Relaxed structures: BaCaSn

Films of BaCaSn with (001) faces were cut to different thicknesses. Each has the bulk's composition, and bare surfaces. The in-plane lattice was held at the bulk's, and all atoms relaxed.

The (001) surface of BaCaSn (Pnma), 4.8 Å film, relaxed in HSE06:
6
Lattice="8.8936 0 0 0 5.3187 0 0 0 16.4795" pbc="T T F"
Ba 8.137 1.33 6.656
Ca 3.673 3.989 7.167
Sn 2.271 1.33 8.227
Sn 6.623 3.989 8.252
Ca 5.221 1.33 9.312
Ba 0.757 3.989 9.823

The (001) surface of BaCaSn (Pnma), 4.8 Å film, relaxed in PBEsol:
6
Lattice="8.748 0 0 0 5.2517 0 0 0 16.4795" pbc="T T F"
Ba 7.962 1.313 6.671
Ca 3.63 3.939 7.137
Sn 2.235 1.313 8.18
Sn 6.513 3.939 8.299
Ca 5.118 1.313 9.342
Ba 0.786 3.939 9.809

The (001) surface of BaCaSn (Pnma), 4.8 Å film, relaxed in r2SCAN:
6
Lattice="8.8988 0 0 0 5.3194 0 0 0 16.4795" pbc="T T F"
Ba 8.133 1.33 6.656
Ca 3.681 3.99 7.167
Sn 2.283 1.33 8.207
Sn 6.616 3.99 8.272
Ca 5.218 1.33 9.313
Ba 0.766 3.99 9.823

The (001) surface of BaCaSn (Pnma), 9.6 Å film, relaxed in HSE06:
12
Lattice="8.8936 0 0 0 5.3187 0 0 0 21.2568" pbc="T T F"
Ba 8.609 1.33 6.439
Sn 6.6 3.989 7.379
Ca 3.435 3.989 7.455
Ca 5.695 1.33 8.906
Sn 2.374 1.33 9.025
Ba 8.861 3.989 9.976
Ba 4.414 3.989 11.281
Sn 6.82 1.33 12.232
Ca 1.249 1.33 12.35
Ca 7.882 3.989 13.802
Sn 2.153 3.989 13.877
Ba 4.163 1.33 14.818

The (001) surface of BaCaSn (Pnma), 9.6 Å film, relaxed in PBEsol:
12
Lattice="8.748 0 0 0 5.2517 0 0 0 21.2568" pbc="T T F"
Ba 8.501 1.313 6.513
Sn 6.495 3.939 7.424
Ca 3.355 3.939 7.49
Ca 5.609 1.313 8.941
Sn 2.337 1.313 9.077
Ba 8.695 3.939 10.021
Ba 4.321 3.939 11.236
Sn 6.711 1.313 12.18
Ca 1.235 1.313 12.316
Sn 2.121 3.939 13.833
Ca 7.729 3.939 13.766
Ba 4.127 1.313 14.744

The (001) surface of BaCaSn (Pnma), 9.6 Å film, relaxed in r2SCAN:
12
Lattice="8.8988 0 0 0 5.3194 0 0 0 21.2568" pbc="T T F"
Ba 8.6 1.33 6.453
Sn 6.594 3.99 7.419
Ca 3.44 3.99 7.461
Ca 5.695 1.33 8.925
Sn 2.386 1.33 9.025
Ba 8.88 3.99 9.991
Ba 4.43 3.99 11.266
Sn 6.835 1.33 12.231
Ca 1.245 1.33 12.332
Sn 2.145 3.99 13.838
Ca 7.89 3.99 13.796
Ba 4.151 1.33 14.804

The (001) surface of BaCaSn (Pnma), 14.3 Å film, relaxed in HSE06:
18
Lattice="8.8936 0 0 0 5.3187 0 0 0 26.0341" pbc="T T F"
Ba 8.62 1.33 6.394
Sn 6.595 3.989 7.287
Ca 3.432 3.989 7.431
Ca 5.708 1.33 8.843
Sn 2.39 1.33 9.031
Ba 8.786 3.989 9.948
Ba 4.323 3.989 11.241
Sn 6.874 1.33 12.029
Ca 1.278 1.33 12.293
Ca 7.616 3.989 13.741
Sn 2.02 3.989 14.005
Ba 4.57 1.33 14.793
Ba 0.107 1.33 16.086
Sn 6.504 3.989 17.003
Ca 3.186 3.989 17.191
Ca 5.462 1.33 18.603
Sn 2.299 1.33 18.747
Ba 0.274 3.989 19.64

The (001) surface of BaCaSn (Pnma), 14.3 Å film, relaxed in PBEsol:
18
Lattice="8.748 0 0 0 5.2517 0 0 0 26.0341" pbc="T T F"
Ba 8.519 1.313 6.524
Sn 6.496 3.939 7.389
Ca 3.359 3.939 7.509
Ca 5.62 1.313 8.924
Sn 2.356 1.313 9.117
Ba 8.641 3.939 10.035
Ba 4.24 3.939 11.26
Sn 6.768 1.313 12.038
Ca 1.274 1.313 12.297
Ca 7.474 3.939 13.737
Sn 1.98 3.939 13.996
Ba 4.508 1.313 14.775
Ba 0.107 1.313 15.999
Sn 6.392 3.939 16.917
Ca 3.127 3.939 17.11
Ca 5.389 1.313 18.525
Sn 2.252 1.313 18.646
Ba 0.229 3.939 19.51

The (001) surface of BaCaSn (Pnma), 14.3 Å film, relaxed in r2SCAN:
18
Lattice="8.8988 0 0 0 5.3194 0 0 0 26.0341" pbc="T T F"
Ba 8.617 1.33 6.426
Sn 6.593 3.99 7.342
Ca 3.441 3.99 7.452
Ca 5.711 1.33 8.879
Sn 2.407 1.33 9.046
Ba 8.807 3.99 9.979
Ba 4.331 3.99 11.247
Sn 6.892 1.33 12.046
Ca 1.28 1.33 12.285
Ca 7.619 3.99 13.749
Sn 2.007 3.99 13.988
Ba 4.568 1.33 14.787
Ba 0.092 1.33 16.055
Sn 6.492 3.99 16.988
Ca 3.188 3.99 17.155
Ca 5.458 1.33 18.582
Sn 2.305 1.33 18.692
Ba 0.282 3.99 19.608

The (001) surface of BaCaSn (Pnma), 19.1 Å film, relaxed in HSE06:
24
Lattice="8.8936 0 0 0 5.3187 0 0 0 30.8114" pbc="T T F"
Ba 8.621 1.33 6.347
Sn 6.594 3.989 7.232
Ca 3.432 3.989 7.395
Ca 5.709 1.33 8.795
Sn 2.393 1.33 8.999
Ba 8.78 3.989 9.897
Ba 4.323 3.989 11.208
Sn 6.881 1.33 11.963
Ca 1.278 1.33 12.256
Ca 7.608 3.989 13.683
Sn 2.009 3.989 13.988
Ba 4.627 1.33 14.763
Ba 0.18 1.33 16.049
Sn 6.455 3.989 16.824
Ca 3.162 3.989 17.128
Ca 5.725 1.33 18.556
Sn 2.434 1.33 18.849
Ba 8.769 3.989 19.603
Ba 4.334 3.989 20.915
Sn 6.84 1.33 21.813
Ca 1.263 1.33 22.017
Ca 7.879 3.989 23.416
Sn 2.147 3.989 23.579
Ba 4.174 1.33 24.465

The (001) surface of BaCaSn (Pnma), 19.1 Å film, relaxed in PBEsol:
24
Lattice="8.748 0 0 0 5.2517 0 0 0 30.8114" pbc="T T F"
Ba 8.521 1.313 6.522
Sn 6.496 3.939 7.379
Ca 3.36 3.939 7.516
Ca 5.621 1.313 8.92
Sn 2.357 1.313 9.126
Ba 8.637 3.939 10.027
Ba 4.235 3.939 11.272
Sn 6.768 1.313 12.021
Ca 1.266 1.313 12.305
Ca 7.466 3.939 13.725
Sn 1.964 3.939 14.016
Ba 4.546 1.313 14.783
Ba 0.172 1.313 16.028
Sn 6.338 3.939 16.796
Ca 3.092 3.939 17.086
Ca 5.64 1.313 18.506
Sn 2.394 1.313 18.79
Ba 8.609 3.939 19.54
Ba 4.263 3.939 20.784
Sn 6.731 1.313 21.685
Ca 1.247 1.313 21.891
Ca 7.734 3.939 23.296
Sn 2.122 3.939 23.432
Ba 4.147 1.313 24.29

The (001) surface of BaCaSn (Pnma), 19.1 Å film, relaxed in r2SCAN:
24
Lattice="8.8988 0 0 0 5.3194 0 0 0 30.8114" pbc="T T F"
Ba 8.616 1.33 6.394
Sn 6.591 3.99 7.304
Ca 3.44 3.99 7.432
Ca 5.711 1.33 8.846
Sn 2.408 1.33 9.029
Ba 8.799 3.99 9.944
Ba 4.327 3.99 11.231
Sn 6.897 1.33 11.996
Ca 1.277 1.33 12.263
Ca 7.61 3.99 13.708
Sn 1.993 3.99 13.985
Ba 4.623 1.33 14.772
Ba 0.174 1.33 16.04
Sn 6.442 3.99 16.827
Ca 3.16 3.99 17.103
Ca 5.727 1.33 18.549
Sn 2.448 1.33 18.816
Ba 8.776 3.99 19.58
Ba 4.35 3.99 20.868
Sn 6.857 1.33 21.782
Ca 1.261 1.33 21.966
Ca 7.889 3.99 23.38
Sn 2.141 3.99 23.508
Ba 4.167 1.33 24.417
